Crystal record: Mg2ZrTi (P4mm)

The starting structure is a calculated one from the Alexandria database (agm005696316).

We optimised the atoms and lattice with plane-wave r2SCAN in our DFT code, keeping the symmetry. For comparison we relaxed it with the hybrid HSE06 (our DFT code).

Computing times, on virtual CPUs of a shared AMD EPYC server
Method | k-points | One run
r2SCAN (our DFT code) | 12×12×4 | 46 s on 1 CPU
OFR2 (VASP) | 12×12×4 | not given
r2SCAN+rVV10 (VASP) | 12×12×4 | not given
HSE06 (our DFT code) | 10×10×3 | 58 s on 2 CPUs
PBEsol+DMFT (w2dynamics) | 16×16×6 | not given
One run is the wall time to compute the 4-atom cell from scratch, at fixed geometry with those k-points, plus any analysis of its bands, orbitals and charges, which differs between methods. DMFT's k-points and times are for primitive cells, which can have fewer atoms, and one run covers its bands and all the iterations of its loop.

The plasma energy is the unscreened one, from the bands' slopes on the Fermi surface, which was sampled on a fine grid of its own, and not on the k-mesh. It is not the plasmon's energy, which is shifted by transitions between bands. Among metals that have been measured, Drude fits to optical data mostly come within 10% of such values for simple and noble metals. They are up to about 40% lower for transition metals and their compounds, and lower still for strongly correlated ones. The mean over directions is a root mean square, and can be far from the value in any one direction: here the values in the basal plane and along c differ by a factor of up to 1.5. The resistivity is only the part that phonons cause in a perfect, ordered crystal, by the Boltzmann equation with harmonic phonons and no thermal expansion. In tests, half of 74 compounds measured 1.1 to 2 times r2SCAN's value, or 1.2 to 2.1 times PBEsol's, in part from their defects. A quarter measured more, carbides often several times as much, and a few about a third less than was computed. The mean over directions is the inverse of the mean conductivity, and is near a polycrystal's value. HSE06 tends to make a metal's bands too wide and its moments too large, so a GGA is often nearer to measurement.

data_Mg2ZrTi
_symmetry_space_group_name_H-M 'P4mm'
_symmetry_Int_Tables_number 99
_cell_length_a 2.987
_cell_length_b 2.987
_cell_length_c 9.561
_cell_angle_alpha 90
_cell_angle_beta 90
_cell_angle_gamma 90
loop_
_atom_site_label
_atom_site_fract_x
_atom_site_fract_y
_atom_site_fract_z
Mg1 0 0 0.0008
Mg2 0.5 0.5 0.2596
Ti1 0.5 0.5 0.7498
Zr1 0 0 0.5303

At 0 K, r2SCAN finds no imaginary vibration in a supercell of 128 atoms, though the machine-learned potential PET-OMAD-S finds almost no stiffness against one strain.

Method | Formation energy (eV/atom) | Volume per atom (Å³) | Resistivity from phonons at 300 K (mean over directions), in μΩ cm | Drude plasma energy (mean over directions), in eV
r2SCAN | 0.018 | 21.33 | 25.3 | 3.71
HSE06 | 0.022 | 21.38 | n/a | n/a

It has no band gap in r2SCAN, and the states at the Fermi level are mainly Ti d and Zr d. It has none in HSE06 either. Local-orbital PBEsol in the program CP2K has no result, as it failed a test of convergence. Dynamical mean-field theory (PBEsol+DMFT in w2dynamics; U = 3.7 eV and J = 0.57 eV on Ti d) describes the paramagnet at 600 K. Such results depend on U and J. The paramagnet is a Fermi liquid. It has a mass enhancement of 1.1 and no large unscreened d moment.